Relaxed structures: Cd4Zn2SeTe5

In Cd4Zn2SeTe5, one Cd atom in 8 (site 3 of 4) was replaced by Al, Ga or Ag. All runs used one cell of 24 atoms, in which the atoms and the lattice relaxed.

Cd4Zn2SeTe5 (P1), relaxed in r2SCAN:
24
Lattice="-0.0041 -4.4591 -7.363 0.0046 -4.4592 7.3631 -11.631 2.2302 -0.007" pbc="T T T"
Cd -6.477 -2.229 -3.885
Cd -10.26 -4.459 -3.702
Cd -2.672 -4.459 -3.66
Te -1.263 -6.688 -2.764
Te -1.263 -2.229 -2.764
Te -5.271 -4.459 -2.644
Te -8.983 -2.229 -2.609
Zn -8.831 -6.688 0.05
Zn -5.365 -4.459 0.021
Zn -8.831 -2.229 0.05
Zn -5.365 0 0.021
Cd -1.27 -6.689 0.053
Cd -1.27 -2.23 0.053
Se -6.449 -6.688 0.794
Te -10.127 -4.458 0.847
Se -6.449 -2.229 0.794
Te -10.128 0.001 0.847
Te -2.825 -4.46 0.89
Te -2.825 0 0.89
Cd -6.473 -2.229 3.478
Cd -10.255 -4.459 3.661
Cd -2.668 -4.459 3.703
Te -5.267 -4.459 4.719
Te -8.978 -2.229 4.754

Cd4Zn2SeTe5 (P1), relaxed in PBEsol:
24
Lattice="-0.0045 -4.4187 -7.2909 0.0054 -4.4188 7.2909 -11.518 2.2107 -0.0079" pbc="T T T"
Cd -6.412 -2.208 -3.848
Cd -10.16 -4.418 -3.669
Cd -2.644 -4.418 -3.624
Te -1.25 -6.627 -2.736
Te -1.25 -2.209 -2.736
Te -5.221 -4.418 -2.621
Te -8.895 -2.208 -2.587
Zn -5.313 -4.418 0.024
Zn -5.313 0 0.024
Zn -8.749 -6.628 0.052
Cd -1.258 -6.628 0.053
Zn -8.75 -2.209 0.052
Cd -1.259 -2.209 0.053
Se -6.382 -6.628 0.787
Te -10.036 -4.418 0.835
Se -6.383 -2.209 0.787
Te -10.036 0 0.835
Te -2.792 -4.419 0.881
Te -2.793 0 0.881
Cd -6.407 -2.208 3.443
Cd -10.155 -4.418 3.622
Cd -2.639 -4.418 3.667
Te -5.216 -4.418 4.67
Te -8.89 -2.208 4.704

Al substituting for Cd (site 3 of 4) in Cd4Zn2SeTe5 (P1), 1 in 8, relaxed in r2SCAN:
24
Lattice="-0.0053 -4.4733 -7.3148 0.0176 -4.4676 7.3113 -11.6733 2.2514 -0.0172" pbc="T T T"
Cd -6.48 -2.229 -3.893
Cd -10.297 -4.461 -3.734
Cd -2.674 -4.5 -3.652
Te -1.238 -6.697 -2.728
Te -5.27 -4.454 -2.655
Te -8.999 -2.254 -2.613
Te -1.306 -2.228 -2.627
Zn -8.854 -6.67 0.047
Zn -5.456 -4.444 0.035
Zn -8.863 -2.259 0.049
Zn -5.451 -0.004 0.034
Cd -1.226 -6.694 0.095
Al -1.272 -2.221 0.062
Se -6.463 -6.702 0.754
Te -2.751 -4.353 0.813
Se -6.483 -2.225 0.774
Te -2.763 -0.097 0.814
Te -10.249 -0.001 0.754
Te -10.161 -4.467 0.892
Cd -6.467 -2.227 3.451
Cd -10.284 -4.464 3.717
Cd -2.659 -4.424 3.661
Te -5.257 -4.47 4.653
Te -8.998 -2.198 4.7

Al substituting for Cd (site 3 of 4) in Cd4Zn2SeTe5 (P1), 1 in 8, relaxed in PBEsol:
24
Lattice="-0.0134 -4.4344 -7.2302 0.0121 -4.4327 7.2291 -11.5838 2.2151 -0.0198" pbc="T T T"
Cd -6.441 -2.223 -3.843
Cd -10.234 -4.432 -3.699
Cd -2.663 -4.467 -3.591
Te -1.238 -6.652 -2.702
Te -5.246 -4.429 -2.626
Te -8.938 -2.249 -2.591
Te -1.301 -2.215 -2.606
Zn -8.797 -6.62 0.048
Zn -5.405 -4.424 0.041
Zn -8.809 -2.25 0.048
Zn -5.397 -0.02 0.025
Cd -1.221 -6.646 0.093
Al -1.265 -2.208 0.075
Se -6.415 -6.663 0.745
Te -10.166 0 0.732
Te -2.743 -4.339 0.807
Se -6.439 -2.216 0.761
Te -2.747 -0.082 0.814
Te -10.095 -4.437 0.883
Cd -6.427 -2.218 3.41
Cd -2.647 -4.399 3.628
Cd -10.218 -4.436 3.683
Te -5.231 -4.446 4.592
Te -8.934 -2.187 4.637

Ga substituting for Cd (site 3 of 4) in Cd4Zn2SeTe5 (P1), 1 in 8, spin-polarized, relaxed in r2SCAN:
24
Lattice="-0.0137 -4.4474 -7.3137 0.0257 -4.4437 7.3114 -11.7263 2.2386 -0.0306" pbc="T T T"
Cd -6.539 -2.21 -3.871
Cd -10.319 -4.438 -3.736
Cd -2.694 -4.439 -3.659
Te -1.243 -6.659 -2.794
Te -5.301 -4.436 -2.66
Te -9.05 -2.22 -2.613
Te -1.313 -2.22 -2.628
Cd -1.243 -6.664 0.022
Zn -8.885 -6.646 0.043
Zn -5.413 -4.442 0.005
Zn -8.874 -2.236 0.043
Zn -5.445 0.021 0.006
Ga -1.297 -2.211 0.135
Se -6.501 -6.646 0.765
Te -2.836 -4.426 0.834
Se -6.486 -2.225 0.763
Te -10.167 -0.002 0.78
Te -2.864 -0.005 0.831
Te -10.22 -4.439 0.856
Cd -6.519 -2.216 3.439
Cd -10.37 -4.436 3.683
Cd -2.666 -4.44 3.661
Te -5.277 -4.433 4.656
Te -9.032 -2.206 4.698

Ga substituting for Cd (site 3 of 4) in Cd4Zn2SeTe5 (P1), 1 in 8, spin-polarized, relaxed in PBEsol:
24
Lattice="-0.0101 -4.4137 -7.2474 0.0231 -4.4093 7.2447 -11.6005 2.2228 -0.0255" pbc="T T T"
Cd -6.465 -2.191 -3.836
Cd -10.212 -4.403 -3.702
Cd -2.666 -4.412 -3.625
Te -1.232 -6.611 -2.76
Te -5.247 -4.398 -2.633
Te -8.955 -2.204 -2.59
Te -1.301 -2.209 -2.617
Zn -8.795 -6.589 0.049
Cd -1.227 -6.611 0.03
Zn -5.352 -4.402 0.015
Zn -8.779 -2.22 0.047
Zn -5.383 0.024 0.017
Ga -1.273 -2.194 0.126
Se -6.427 -6.593 0.762
Te -2.791 -4.391 0.831
Se -6.409 -2.203 0.764
Te -10.081 -0.003 0.767
Te -2.818 -0.007 0.824
Te -10.111 -4.401 0.85
Cd -6.447 -2.197 3.414
Cd -10.259 -4.401 3.649
Cd -2.639 -4.408 3.631
Te -5.225 -4.4 4.616
Te -8.94 -2.187 4.656

Ag substituting for Cd (site 3 of 4) in Cd4Zn2SeTe5 (P1), 1 in 8, relaxed in r2SCAN:
24
Lattice="-0.0004 -4.3786 -7.3707 0.0011 -4.379 7.3707 -11.6849 2.1903 -0.0012" pbc="T T T"
Cd -6.508 -2.186 -3.878
Cd -10.306 -4.378 -3.736
Cd -2.682 -4.342 -3.712
Te -1.254 -6.567 -2.782
Te -1.254 -2.189 -2.69
Te -5.263 -4.382 -2.631
Te -9.01 -2.181 -2.598
Cd -1.283 -6.568 0.034
Zn -5.379 -4.387 0.045
Zn -5.381 0.01 0.049
Zn -8.881 -6.596 0.073
Zn -8.876 -2.16 0.073
Ag -1.241 -2.189 0.089
Se -6.498 -6.564 0.811
Te -10.199 -4.378 0.845
Se -6.49 -2.193 0.803
Te -10.219 0 0.839
Te -2.838 -4.338 0.866
Te -2.839 -0.041 0.868
Cd -6.509 -2.192 3.48
Cd -10.361 -4.378 3.653
Cd -2.678 -4.416 3.657
Te -5.257 -4.374 4.744
Te -9.007 -2.196 4.772

Ag substituting for Cd (site 3 of 4) in Cd4Zn2SeTe5 (P1), 1 in 8, relaxed in PBEsol:
24
Lattice="-0.0004 -4.3343 -7.302 0.0014 -4.3347 7.302 -11.5607 2.1686 -0.0014" pbc="T T T"
Cd -6.437 -2.163 -3.841
Cd -10.198 -4.334 -3.704
Cd -2.651 -4.296 -3.683
Te -1.241 -6.501 -2.754
Te -1.239 -2.167 -2.654
Te -5.204 -4.337 -2.605
Te -8.915 -2.157 -2.574
Cd -1.276 -6.501 0.035
Zn -8.791 -6.531 0.078
Zn -5.316 -4.342 0.051
Ag -1.229 -2.167 0.077
Zn -8.789 -2.137 0.077
Zn -5.317 0.009 0.055
Se -6.425 -6.499 0.808
Te -10.101 -4.333 0.832
Se -6.42 -2.169 0.798
Te -10.138 0 0.826
Te -2.792 -4.28 0.854
Te -2.792 -0.054 0.855
Cd -6.438 -2.169 3.447
Cd -2.647 -4.372 3.617
Cd -10.252 -4.332 3.612
Te -5.198 -4.33 4.7
Te -8.911 -2.174 4.728
